Relaxed structures: W2MoSi4Ge2

Films of W2MoSi4Ge2 with (001) faces were cut to different thicknesses. Each has the bulk's composition, and bare surfaces. Indices refer to the conventional cell of the ordered crystal (C2). The in-plane lattice was held at the bulk's, and all atoms relaxed.

The (001) surface of W2MoSi4Ge2 (C2), 6.7 Å film, relaxed in PBE (GPAW):
9
Lattice="4.7008 0.0005 0 -2.3334 4.0607 0 0 0 17.474" pbc="T T F"
Ge -1.119 3.308 6.252
Si 3.519 0.665 6.546
W 1.218 2.004 6.722
Si 1.104 0.621 8.737
Mo 3.533 2.017 8.737
Si 1.28 3.423 8.737
W 2.356 0.023 10.752
Si 2.358 2.686 10.928
Ge -0.027 1.408 11.222

The (001) surface of W2MoSi4Ge2 (C2), 13.4 Å film, relaxed in PBE (GPAW):
18
Lattice="4.7008 0.0005 0 -2.3334 4.0607 0 0 0 24.1727" pbc="T T F"
Ge -1.135 3.289 6.259
Si 3.523 0.701 6.544
W 1.197 2.009 6.764
Si 1.161 0.551 8.701
Si 1.242 3.442 8.744
Mo 3.525 2.027 8.815
Si 2.352 2.714 10.943
Ge 0.041 1.312 10.96
W 0.048 4.056 10.971
Si 3.552 0.625 13.23
W 1.218 2.02 13.202
Ge -1.156 3.395 13.213
Mo 3.549 1.985 15.358
Si 1.289 3.36 15.428
Si 1.084 0.685 15.472
W 0.028 4.043 17.408
Si 2.403 2.65 17.629
Ge -0.04 1.384 17.914

The (001) surface of W2MoSi4Ge2 (C2), 20.1 Å film, relaxed in PBE (GPAW):
27
Lattice="4.7008 0.0005 0 -2.3334 4.0607 0 0 0 30.8713" pbc="T T F"
Ge -1.142 3.294 6.262
Si 3.521 0.703 6.541
W 1.191 2.01 6.771
Si 1.164 0.546 8.704
Si 1.238 3.449 8.746
Mo 3.525 2.027 8.822
Si 2.337 2.704 10.943
Ge 0.044 1.313 10.965
W 0.047 4.057 10.985
Si 3.549 0.642 13.241
W 1.215 2.019 13.241
Ge -1.166 3.368 13.203
Si 1.188 0.642 15.436
Mo 3.549 1.999 15.436
Si 1.245 3.376 15.436
Si 2.376 2.683 17.631
W 0.057 4.033 17.63
Ge 0.024 1.296 17.669
Si 3.548 0.597 19.928
W 1.23 1.998 19.887
Ge -1.142 3.377 19.906
Mo 3.561 1.964 22.049
Si 1.305 3.333 22.126
Si 1.093 0.67 22.167
W 0.038 4.017 24.1
Si 2.415 2.628 24.33
Ge -0.028 1.355 24.609
